Y6Cu6InGe2 (C2/m)

Y6Cu6InGe2 was derived from Y2Cu2Ga (Cmmm) by replacing Ga by Ge, then replacing 33.3% of the Ge by In in an ordered pattern.

We optimised the atoms and lattice with plane-wave r2SCAN in VASP, keeping the symmetry. For comparison we relaxed it with PBEsol (Quantum ESPRESSO) and the machine-learned potential PET-OMAD-S.

Computing times, on virtual CPUs of a shared Intel Xeon server
Method | k-points | One run
r2SCAN (VASP) | 7×5×5 | not given
r2SCAN (GPAW) | 7×5×5 | 11 min on 8 CPUs
PBEsol (Quantum ESPRESSO) | 7×5×5 | not given
MS-B86bl (VASP) | 7×5×5 | not given
PET-OMAD-S | n/a | under 1 s on 1 CPU
One run is the wall time to compute the 15-atom cell from scratch, at fixed geometry with those k-points, plus any analysis of its bands, orbitals and charges, which differs between methods.

The density of states is a broadened average over interpolated bands, and can be 20% or more from the value at the Fermi level itself.

The crystal is monoclinic, C2/m (No. 12), with a = 8.289 Å, b = 13.425 Å, c = 5.514 Å, β = 99.5°. Its sites are Cu 4g (0, 0.2032, 0), 8j (0.172, 0.3006, 0.325); In 2a (0, 0, 0); Ge 4i (0.684, 0, 0.311); Y 8j (0.341, 0.1249, 0.182), 4h (0, 0.1297, 1/2).

Property | r2SCAN | PBEsol | PET-OMAD-S
Formation energy (eV/atom) | −0.476 | −0.456 | −0.453
Volume per atom (Å³) | 20.17 | 19.46 | 19.40
Bulk modulus (GPa) | n/a | n/a | 77
Density of states within 0.4 eV of E_F (states/eV per atom) | 0.58 | 0.64 | n/a

It has no band gap in r2SCAN.

At 0 K, PET-OMAD-S finds no imaginary vibration in a supercell of 30 atoms.